Relaxed structures: Zr4AlC2Sb

One point defect at a time was put into Zr4AlC2Sb: Al-on-Zr antisite (site 2 of 2); Al-on-Sb antisite; Zr-on-Sb antisite. The perfect cell has 32 atoms. Its lattice was held, and the atoms relaxed.

A neutral Al-on-Zr antisite (site 2 of 2) in Zr4AlC2Sb (P-6m2), 32-atom cell, relaxed in r2SCAN:
{"group": "P3m1", "cell": {"a": 6.752, "c": 14.336}, "sites": [["Al", "1a", 0, 0, 0.1742], ["Al", "1b", "1/3", "2/3", 0.0011], ["Al", "3d", 0.2937, 0.1469, 0.0024], ["C", "1c", "2/3", "1/3", 0.2473], ["C", "1c", "2/3", "1/3", 0.7516], ["C", "3d", 0.1663, 0.3325, 0.2495], ["C", "3d", 0.1678, 0.3357, 0.7494], ["Sb", "1a", 0, 0, 0.5003], ["Sb", "3d", 0.0006, 0.5003, 0.4986], ["Zr", "1a", 0, 0, 0.8329], ["Zr", "1b", "1/3", "2/3", 0.3362], ["Zr", "1b", "1/3", "2/3", 0.663], ["Zr", "3d", 0.0011, 0.5006, 0.8391], ["Zr", "3d", 0.3316, 0.1658, 0.3352], ["Zr", "3d", 0.3354, 0.1677, 0.6624], ["Zr", "3d", 0.5001, 0.0002, 0.1613]]}

A neutral Al-on-Zr antisite (site 2 of 2) in Zr4AlC2Sb (P-6m2), 32-atom cell, relaxed in PBEsol:
{"group": "P3m1", "cell": {"a": 6.675, "c": 14.279}, "sites": [["Al", "1a", 0, 0, 0.1736], ["Al", "1b", "1/3", "2/3", 0.0011], ["Al", "3d", 0.3024, 0.1512, 0.0018], ["C", "1c", "2/3", "1/3", 0.2477], ["C", "1c", "2/3", "1/3", 0.7515], ["C", "3d", 0.1664, 0.3327, 0.2491], ["C", "3d", 0.1677, 0.3354, 0.7498], ["Sb", "1a", 0, 0, 0.5001], ["Sb", "3d", 0.0005, 0.5002, 0.4987], ["Zr", "1a", 0, 0, 0.8334], ["Zr", "1b", "1/3", "2/3", 0.3363], ["Zr", "1b", "1/3", "2/3", 0.663], ["Zr", "3d", 0.001, 0.5005, 0.8388], ["Zr", "3d", 0.3318, 0.1659, 0.3354], ["Zr", "3d", 0.3351, 0.1676, 0.6624], ["Zr", "3d", 0.5001, 0.0003, 0.1619]]}

A neutral Al-on-Sb antisite in Zr4AlC2Sb (P-6m2), 32-atom cell, relaxed in r2SCAN:
{"group": "P-6m2", "cell": {"a": 6.752, "c": 14.336}, "sites": [["Al", "1b", 0, 0, 0.5], ["Al", "1c", "1/3", "2/3", 0], ["Al", "3j", 0.32, 0.16, 0], ["C", "2i", "2/3", "1/3", 0.2498], ["C", "6n", 0.1673, 0.3347, 0.2505], ["Sb", "3k", 0.5004, 0.0007, 0.5], ["Zr", "2g", 0, 0, 0.164], ["Zr", "2h", "1/3", "2/3", 0.3365], ["Zr", "6n", 0.3311, 0.1656, 0.3374], ["Zr", "6n", 0.5002, 0.0004, 0.1628]]}

A neutral Al-on-Sb antisite in Zr4AlC2Sb (P-6m2), 32-atom cell, relaxed in PBEsol:
{"group": "P-6m2", "cell": {"a": 6.675, "c": 14.279}, "sites": [["Al", "1b", 0, 0, 0.5], ["Al", "1c", "1/3", "2/3", 0], ["Al", "3j", 0.3278, 0.1639, 0], ["C", "2i", "2/3", "1/3", 0.2498], ["C", "6n", 0.167, 0.3341, 0.2499], ["Sb", "3k", 0.5004, 0.0008, 0.5], ["Zr", "2g", 0, 0, 0.1634], ["Zr", "2h", "1/3", "2/3", 0.3366], ["Zr", "6n", 0.3313, 0.1656, 0.3371], ["Zr", "6n", 0.5002, 0.0003, 0.1631]]}

A neutral Zr-on-Sb antisite in Zr4AlC2Sb (P-6m2), 32-atom cell, relaxed in r2SCAN:
{"group": "P-6m2", "cell": {"a": 6.752, "c": 14.336}, "sites": [["Al", "1c", "1/3", "2/3", 0], ["Al", "3j", 0.3204, 0.1602, 0], ["C", "2i", "2/3", "1/3", 0.2468], ["C", "6n", 0.1684, 0.3368, 0.2475], ["Sb", "3k", 0.5013, 0.0027, 0.5], ["Zr", "1b", 0, 0, 0.5], ["Zr", "2g", 0, 0, 0.1614], ["Zr", "2h", "1/3", "2/3", 0.3352], ["Zr", "6n", 0.0002, 0.5001, 0.1601], ["Zr", "6n", 0.3317, 0.1658, 0.3338]]}

A neutral Zr-on-Sb antisite in Zr4AlC2Sb (P-6m2), 32-atom cell, relaxed in PBEsol:
{"group": "P-6m2", "cell": {"a": 6.675, "c": 14.279}, "sites": [["Al", "1c", "1/3", "2/3", 0], ["Al", "3j", 0.3259, 0.1629, 0], ["C", "2i", "2/3", "1/3", 0.2474], ["C", "6n", 0.1679, 0.3358, 0.2478], ["Sb", "3k", 0.5011, 0.0022, 0.5], ["Zr", "1b", 0, 0, 0.5], ["Zr", "2g", 0, 0, 0.1615], ["Zr", "2h", "1/3", "2/3", 0.3357], ["Zr", "6n", 0.0002, 0.5001, 0.1611], ["Zr", "6n", 0.332, 0.166, 0.3347]]}
